Relaxed structures: FeIn2O4

One point defect at a time was put into FeIn2O4: Fe vacancy; In-on-Fe antisite; Fe-on-In antisite. The perfect cell has 28 atoms. Its lattice was held, and the atoms relaxed.

FeIn2O4 (I41/amd), spin-polarized, relaxed in r2SCAN:
{"group": "I4_1/amd", "origin": 2, "cell": {"a": 6.345, "c": 8.974}, "sites": [["Fe", "4b", 0, 0.25, 0.375], ["In", "8c", 0, 0, 0], ["O", "16h", 0, 0.0122, 0.7576]]}

A neutral Fe vacancy in FeIn2O4 (I41/amd), 28-atom cell, spin-polarized, relaxed in r2SCAN:
{"group": "P-4m2", "cell": {"a": 6.345, "c": 8.974}, "sites": [["Fe", "1d", 0, 0, 0.5], ["Fe", "2g", 0, 0.5, 0.7561], ["In", "4j", 0, 0.2549, 0.1258], ["In", "4k", 0.2494, 0.5, 0.3757], ["O", "4j", 0, 0.2375, 0.8772], ["O", "4j", 0, 0.249, 0.3803], ["O", "4k", 0.2209, 0.5, 0.1481], ["O", "4k", 0.2555, 0.5, 0.6174]]}

A neutral Fe vacancy in FeIn2O4 (I41/amd), 28-atom cell, spin-polarized, relaxed in PBEsol:
{"group": "P-4m2", "cell": {"a": 6.33, "c": 8.952}, "sites": [["Fe", "1d", 0, 0, 0.5], ["Fe", "2g", 0, 0.5, 0.7529], ["In", "4j", 0, 0.2549, 0.1256], ["In", "4k", 0.2488, 0.5, 0.3753], ["O", "4j", 0, 0.2403, 0.8764], ["O", "4j", 0, 0.2483, 0.3804], ["O", "4k", 0.2232, 0.5, 0.1468], ["O", "4k", 0.2536, 0.5, 0.6182]]}

A neutral In-on-Fe antisite in FeIn2O4 (I41/amd), 28-atom cell, spin-polarized, relaxed in r2SCAN:
{"group": "P-4m2", "cell": {"a": 6.345, "c": 8.974}, "sites": [["Fe", "1d", 0, 0, 0.5], ["Fe", "2g", 0, 0.5, 0.7499], ["In", "1b", 0.5, 0.5, 0], ["In", "4j", 0, 0.2448, 0.129], ["In", "4k", 0.2483, 0.5, 0.3791], ["O", "4j", 0, 0.2395, 0.8845], ["O", "4j", 0, 0.2637, 0.3712], ["O", "4k", 0.2302, 0.5, 0.1364], ["O", "4k", 0.2645, 0.5, 0.6199]]}

A neutral In-on-Fe antisite in FeIn2O4 (I41/amd), 28-atom cell, spin-polarized, relaxed in PBEsol:
{"group": "P-4m2", "cell": {"a": 6.33, "c": 8.952}, "sites": [["Fe", "1d", 0, 0, 0.5], ["Fe", "2g", 0, 0.5, 0.75], ["In", "1b", 0.5, 0.5, 0], ["In", "4j", 0, 0.2448, 0.1288], ["In", "4k", 0.2475, 0.5, 0.38], ["O", "4j", 0, 0.2434, 0.8817], ["O", "4j", 0, 0.257, 0.3734], ["O", "4k", 0.2297, 0.5, 0.137], ["O", "4k", 0.2603, 0.5, 0.6234]]}

A neutral Fe-on-In antisite in FeIn2O4 (I41/amd), 28-atom cell, spin-polarized, relaxed in r2SCAN:
{"group": "P2/m", "cell": {"a": 6.345, "b": 6.345, "c": 8.974, "beta": 90.0}, "sites": [["Fe", "1f", 0, 0.5, 0.5], ["Fe", "2m", 0.2513, 0, 0.6155], ["Fe", "2n", 0.2485, 0.5, 0.872], ["In", "1a", 0, 0, 0], ["In", "1d", 0.5, 0, 0], ["In", "1h", 0.5, 0.5, 0.5], ["In", "4o", 0.2439, 0.2506, 0.2547], ["O", "2m", 0.008, 0, 0.2442], ["O", "2m", 0.4842, 0, 0.2447], ["O", "2n", 0.0064, 0.5, 0.266], ["O", "2n", 0.4835, 0.5, 0.2575], ["O", "4o", 0.2478, 0.2631, 0.4978], ["O", "4o", 0.2489, 0.2399, 0.0087]]}

A neutral Fe-on-In antisite in FeIn2O4 (I41/amd), 28-atom cell, spin-polarized, relaxed in PBEsol:
{"group": "P2/m", "cell": {"a": 6.33, "b": 6.33, "c": 8.952, "beta": 90.0}, "sites": [["Fe", "1f", 0, 0.5, 0.5], ["Fe", "2m", 0.2527, 0, 0.621], ["Fe", "2n", 0.2508, 0.5, 0.8719], ["In", "1a", 0, 0, 0], ["In", "1d", 0.5, 0, 0], ["In", "1h", 0.5, 0.5, 0.5], ["In", "4o", 0.2416, 0.2517, 0.255], ["O", "2m", 0.0029, 0, 0.2466], ["O", "2m", 0.4867, 0, 0.2478], ["O", "2n", 0.001, 0.5, 0.7395], ["O", "2n", 0.4874, 0.5, 0.2543], ["O", "4o", 0.2441, 0.2613, 0.4994], ["O", "4o", 0.2493, 0.2434, 0.0055]]}
